Tetragonal PbSb2Te4 from first principles

PbSb2Te4 was built from GeBi2Te4 (I-4m2; itself made from GeSb2Te4 by substitution) by replacing Bi by Sb, then replacing Ge by Pb.

PBEsol: plane-wave DFT (GPAW), gave the structure
PET-OMat-S: machine-learned potential, relaxed for itself
PW91: plane-wave DFT (VASP), relaxed for itself

Computing times, on virtual CPUs of a shared server
Method | k-points | One run
PBEsol (GPAW) | 6×6×6 | 4.6 min on 2 CPUs
PW91 (VASP) | 6×6×6 | not given
HSEsol (VASP) | 3×3×3 | not given
PET-OMat-S | n/a | under 1 s on 1 CPU
One run is the wall time to compute the 7-atom cell from scratch, at fixed geometry with those k-points, plus any analysis of its bands, orbitals and charges, which differs between methods.

A machine-learned potential finds that this structure, once disturbed, distorts and gains at least 32 meV per atom.

The crystal is tetragonal (I-4m2). Its primitive cell in extended XYZ format, in Å:
7
Lattice="-3.076 3.076 6.1605 3.076 -3.076 6.1605 3.076 3.076 -6.1605" pbc="T T T"
Pb 0 0 0
Te 3.076 0 6.124
Te 0 0 3.168
Te 3.076 0 0.036
Te 0 0 9.153
Sb 0 0 6.16
Sb 3.076 0 3.08

Sb has 6 Te at 2.99 to 3.08 Å.

Formation energy (eV/atom): PBEsol gives −0.064, PET-OMat-S gives −0.097, PW91 gives −0.090
Volume per atom (Å³): PBEsol gives 33.31, PET-OMat-S gives 35.48, PW91 gives 35.51

It has no band gap in PBEsol.

A sample of this composition has been made, with a cell that fits R-3m (quoted by Nemov et al., 2025).

At 0 K, PET-OMat-S finds it unstable, with imaginary vibration at the zone centre (down to 87i cm⁻¹).